Relaxed structures: Mn2Ge

The amount of Fe in Mn2Ge was varied, by putting it in place of one Mn atom (12-fold site) in cells of 30, 12 and 6 atoms. In each cell the atoms and the lattice relaxed.

Mn2Ge (I4/mmm), spin-polarized, relaxed in PBEsol (our DFT code):
{"group": "I4/mmm", "cell": {"a": 3.516, "c": 12.289}, "sites": [["Ge", "4e", 0, 0, 0.359], ["Mn", "4c", 0, 0.5, 0], ["Mn", "4e", 0, 0, 0.1624]]}

Mn2Ge (I4/mmm), spin-polarized, relaxed in r2SCAN-L (VASP) (doubtful):
{"group": "I4/mmm", "cell": {"a": 3.597, "c": 12.613}, "sites": [["Ge", "4e", 0, 0, 0.3617], ["Mn", "4c", 0, 0.5, 0], ["Mn", "4e", 0, 0, 0.166]]}

Mn2Ge (I4/mmm), spin-polarized, relaxed in OFR2 (VASP):
{"group": "I4/mmm", "cell": {"a": 3.56, "c": 12.458}, "sites": [["Ge", "4e", 0, 0, 0.3606], ["Mn", "4c", 0, 0.5, 0], ["Mn", "4e", 0, 0, 0.1645]]}

Mn2Ge (I4/mmm), spin-polarized, relaxed in HSE06 (our DFT code) (doubtful):
{"group": "I4/mmm", "cell": {"a": 3.963, "c": 13.472}, "sites": [["Ge", "4e", 0, 0, 0.3639], ["Mn", "4c", 0, 0.5, 0], ["Mn", "4e", 0, 0, 0.1683]]}

Fe substituting for Mn (12-fold site) in Mn2Ge (I4/mmm), 5% Fe, spin-polarized, relaxed in PBEsol (our DFT code):
{"group": "C2/m", "cell": {"a": 11.103, "b": 12.32, "c": 7.855, "beta": 134.78}, "sites": [["Fe", "2b", 0, 0.5, 0], ["Ge", "4h", 0, 0.3591, 0.5], ["Ge", "8j", 0.1006, 0.1406, 0.9001], ["Ge", "8j", 0.201, 0.3595, 0.3019], ["Mn", "2a", 0, 0, 0], ["Mn", "4h", 0, 0.1626, 0.5], ["Mn", "4i", 0.0987, 0, 0.398], ["Mn", "4i", 0.1011, 0.5, 0.4018], ["Mn", "4i", 0.1995, 0.5, 0.8009], ["Mn", "4i", 0.1998, 0, 0.7993], ["Mn", "8j", 0.0994, 0.3366, 0.9002], ["Mn", "8j", 0.1988, 0.1626, 0.2978]]}

Fe substituting for Mn (12-fold site) in Mn2Ge (I4/mmm), 12.5% Fe, spin-polarized, relaxed in PBEsol (our DFT code):
{"group": "C2/m", "cell": {"a": 4.977, "b": 12.361, "c": 4.976, "beta": 90.35}, "sites": [["Fe", "2d", 0, 0.5, 0.5], ["Ge", "8j", 0.2496, 0.36, 0.2483], ["Mn", "2a", 0, 0, 0], ["Mn", "2b", 0, 0.5, 0], ["Mn", "2c", 0, 0, 0.5], ["Mn", "8j", 0.2489, 0.1641, 0.2519]]}

Fe substituting for Mn (12-fold site) in Mn2Ge (I4/mmm), 25% Fe, spin-polarized, relaxed in PBEsol (our DFT code):
6
Lattice="0 -3.5053 0 -3.5376 0 0 1.7688 -1.7526 -6.1757" pbc="T T T"
Ge 0 -3.505 -4.455
Mn -1.769 -1.753 -4.137
Mn 0 -3.505 -2.039
Ge -1.769 -1.753 -1.721
Fe 0 -1.753 0
Mn -1.769 0 0

Fe substituting for Mn (12-fold site) in Mn2Ge (I4/mmm), 25% Fe, spin-polarized, relaxed in OFR2 (VASP):
6
Lattice="0 -3.5511 0 -3.5218 0 0 1.7609 -1.7755 -6.2961" pbc="T T T"
Ge 0 -3.551 -4.554
Mn -1.761 -1.776 -4.178
Mn 0 -3.551 -2.118
Ge -1.761 -1.776 -1.742
Fe 0 -1.776 0
Mn -1.761 0 0

Fe substituting for Mn (12-fold site) in Mn2Ge (I4/mmm), 25% Fe, spin-polarized, relaxed in HSE06 (our DFT code) (doubtful):
6
Lattice="0 -3.7791 0 -3.8928 0 0 1.9464 -1.8895 -6.6524" pbc="T T T"
Ge 0 -3.779 -4.865
Mn -1.946 -1.89 -4.424
Mn 0 -3.779 -2.228
Ge -1.946 -1.89 -1.787
Fe 0 -1.89 0
Mn -1.946 0 0
